Relaxed structures: CdGeN2

In CdGeN2, every Ge atom was replaced by Sn or Pb. Each began in the structure of CdGeN2, and the atoms and the lattice relaxed within its symmetry.

CdGeN2 (I-42d), relaxed in vdW-DF-cx (VASP):
{"group": "I-42d", "cell": {"a": 4.937, "c": 8.767}, "sites": [["Cd", "4a", 0, 0, 0], ["Ge", "4b", 0, 0, 0.5], ["N", "8d", 0.1873, 0.75, 0.625]]}

CdGeN2 (I-42d), relaxed in LAK (VASP):
{"group": "I-42d", "cell": {"a": 4.989, "c": 8.722}, "sites": [["Cd", "4a", 0, 0, 0], ["Ge", "4b", 0, 0, 0.5], ["N", "8d", 0.1775, 0.75, 0.625]]}

CdGeN2 (I-42d), relaxed in r2SCAN-L (VASP):
{"group": "I-42d", "cell": {"a": 4.95, "c": 8.66}, "sites": [["Cd", "4a", 0, 0, 0], ["Ge", "4b", 0, 0, 0.5], ["N", "8d", 0.1812, 0.75, 0.625]]}

CdGeN2 (I-42d), relaxed in CAM-B3LYP (our DFT code):
{"group": "I-42d", "cell": {"a": 4.887, "c": 8.703}, "sites": [["Cd", "4a", 0, 0, 0], ["Ge", "4b", 0, 0, 0.5], ["N", "8d", 0.1812, 0.75, 0.625]]}

CdGeN2 (I-42d), relaxed in WC (SIESTA):
{"group": "I-42d", "cell": {"a": 4.933, "c": 8.701}, "sites": [["Cd", "4a", 0, 0, 0], ["Ge", "4b", 0, 0, 0.5], ["N", "8d", 0.1874, 0.75, 0.625]]}

CdSnN2 (I-42d), relaxed in r2SCAN (our DFT code):
{"group": "I-42d", "cell": {"a": 5.08, "c": 9.672}, "sites": [["Cd", "4a", 0, 0, 0], ["N", "8d", 0.2159, 0.75, 0.625], ["Sn", "4b", 0, 0, 0.5]]}

CdSnN2 (I-42d), relaxed in PBEsol (our DFT code):
{"group": "I-42d", "cell": {"a": 5.048, "c": 9.696}, "sites": [["Cd", "4a", 0, 0, 0], ["N", "8d", 0.2195, 0.75, 0.625], ["Sn", "4b", 0, 0, 0.5]]}

CdSnN2 (I-42d), relaxed in vdW-DF-cx (VASP):
{"group": "I-42d", "cell": {"a": 5.082, "c": 9.727}, "sites": [["Cd", "4a", 0, 0, 0], ["N", "8d", 0.2193, 0.75, 0.625], ["Sn", "4b", 0, 0, 0.5]]}

CdSnN2 (I-42d), relaxed in LAK (VASP):
{"group": "I-42d", "cell": {"a": 5.155, "c": 9.8}, "sites": [["Cd", "4a", 0, 0, 0], ["N", "8d", 0.2119, 0.75, 0.625], ["Sn", "4b", 0, 0, 0.5]]}

CdSnN2 (I-42d), relaxed in r2SCAN-L (VASP):
{"group": "I-42d", "cell": {"a": 5.108, "c": 9.715}, "sites": [["Cd", "4a", 0, 0, 0], ["N", "8d", 0.2154, 0.75, 0.625], ["Sn", "4b", 0, 0, 0.5]]}

CdSnN2 (I-42d), relaxed in CAM-B3LYP (our DFT code):
{"group": "I-42d", "cell": {"a": 5.051, "c": 9.693}, "sites": [["Cd", "4a", 0, 0, 0], ["N", "8d", 0.2136, 0.75, 0.625], ["Sn", "4b", 0, 0, 0.5]]}

CdSnN2 (I-42d), relaxed in HSE06 (our DFT code):
{"group": "I-42d", "cell": {"a": 5.055, "c": 9.679}, "sites": [["Cd", "4a", 0, 0, 0], ["N", "8d", 0.2146, 0.75, 0.625], ["Sn", "4b", 0, 0, 0.5]]}

CdSnN2 (I-42d), relaxed in WC (SIESTA):
{"group": "I-42d", "cell": {"a": 5.094, "c": 9.746}, "sites": [["Cd", "4a", 0, 0, 0], ["N", "8d", 0.2224, 0.75, 0.625], ["Sn", "4b", 0, 0, 0.5]]}

CdPbN2 (I-42d), relaxed in PBEsol (our DFT code):
{"group": "I-42d", "cell": {"a": 5.143, "c": 10.151}, "sites": [["Cd", "4a", 0, 0, 0], ["N", "8d", 0.2414, 0.75, 0.625], ["Pb", "4b", 0, 0, 0.5]]}

CdPbN2 (I-42d), relaxed in vdW-DF-cx (VASP):
{"group": "I-42d", "cell": {"a": 5.185, "c": 10.241}, "sites": [["Cd", "4a", 0, 0, 0], ["N", "8d", 0.2444, 0.75, 0.625], ["Pb", "4b", 0, 0, 0.5]]}

CdPbN2 (I-42d), relaxed in LAK (VASP):
{"group": "I-42d", "cell": {"a": 5.271, "c": 10.333}, "sites": [["Cd", "4a", 0, 0, 0], ["N", "8d", 0.2366, 0.75, 0.625], ["Pb", "4b", 0, 0, 0.5]]}

CdPbN2 (I-42d), relaxed in r2SCAN-L (VASP):
{"group": "I-42d", "cell": {"a": 5.204, "c": 10.23}, "sites": [["Cd", "4a", 0, 0, 0], ["N", "8d", 0.2391, 0.75, 0.625], ["Pb", "4b", 0, 0, 0.5]]}

CdPbN2 (I-42d), relaxed in CAM-B3LYP (our DFT code):
{"group": "I-42d", "cell": {"a": 5.142, "c": 10.109}, "sites": [["Cd", "4a", 0, 0, 0], ["N", "8d", 0.2327, 0.75, 0.625], ["Pb", "4b", 0, 0, 0.5]]}

CdPbN2 (I-42d), relaxed in HSE06 (our DFT code):
{"group": "I-42d", "cell": {"a": 5.158, "c": 10.094}, "sites": [["Cd", "4a", 0, 0, 0], ["N", "8d", 0.2348, 0.75, 0.625], ["Pb", "4b", 0, 0, 0.5]]}

CdPbN2 (I-42d), relaxed in WC (SIESTA):
{"group": "I-42d", "cell": {"a": 5.185, "c": 10.256}, "sites": [["Cd", "4a", 0, 0, 0], ["N", "8d", 0.2451, 0.75, 0.625], ["Pb", "4b", 0, 0, 0.5]]}

CdSnN2 (I-42d), held on the lattice of CdGeN2, relaxed in r2SCAN (our DFT code):
{"group": "I-42d", "cell": {"a": 4.92, "c": 8.624}, "sites": [["Cd", "4a", 0, 0, 0], ["N", "8d", 0.2236, 0.75, 0.625], ["Sn", "4b", 0, 0, 0.5]]}

CdSnN2 (I-42d), held on the lattice of CdGeN2, relaxed in PBEsol (our DFT code):
{"group": "I-42d", "cell": {"a": 4.886, "c": 8.698}, "sites": [["Cd", "4a", 0, 0, 0], ["N", "8d", 0.2263, 0.75, 0.625], ["Sn", "4b", 0, 0, 0.5]]}

CdSnN2 (I-42d), held on the lattice of CdGeN2, relaxed in vdW-DF-cx (VASP):
{"group": "I-42d", "cell": {"a": 4.937, "c": 8.766}, "sites": [["Cd", "4a", 0, 0, 0], ["N", "8d", 0.2256, 0.75, 0.625], ["Sn", "4b", 0, 0, 0.5]]}

CdSnN2 (I-42d), held on the lattice of CdGeN2, relaxed in LAK (VASP):
{"group": "I-42d", "cell": {"a": 4.989, "c": 8.722}, "sites": [["Cd", "4a", 0, 0, 0], ["N", "8d", 0.2198, 0.75, 0.625], ["Sn", "4b", 0, 0, 0.5]]}

CdSnN2 (I-42d), held on the lattice of CdGeN2, relaxed in r2SCAN-L (VASP):
{"group": "I-42d", "cell": {"a": 4.95, "c": 8.66}, "sites": [["Cd", "4a", 0, 0, 0], ["N", "8d", 0.2223, 0.75, 0.625], ["Sn", "4b", 0, 0, 0.5]]}

CdSnN2 (I-42d), held on the lattice of CdGeN2, relaxed in CAM-B3LYP (our DFT code):
{"group": "I-42d", "cell": {"a": 4.887, "c": 8.703}, "sites": [["Cd", "4a", 0, 0, 0], ["N", "8d", 0.2217, 0.75, 0.625], ["Sn", "4b", 0, 0, 0.5]]}

CdSnN2 (I-42d), held on the lattice of CdGeN2, relaxed in HSE06 (our DFT code):
{"group": "I-42d", "cell": {"a": 4.901, "c": 8.657}, "sites": [["Cd", "4a", 0, 0, 0], ["N", "8d", 0.2229, 0.75, 0.625], ["Sn", "4b", 0, 0, 0.5]]}

CdSnN2 (I-42d), held on the lattice of CdGeN2, relaxed in WC (SIESTA):
{"group": "I-42d", "cell": {"a": 4.933, "c": 8.702}, "sites": [["Cd", "4a", 0, 0, 0], ["N", "8d", 0.228, 0.75, 0.625], ["Sn", "4b", 0, 0, 0.5]]}
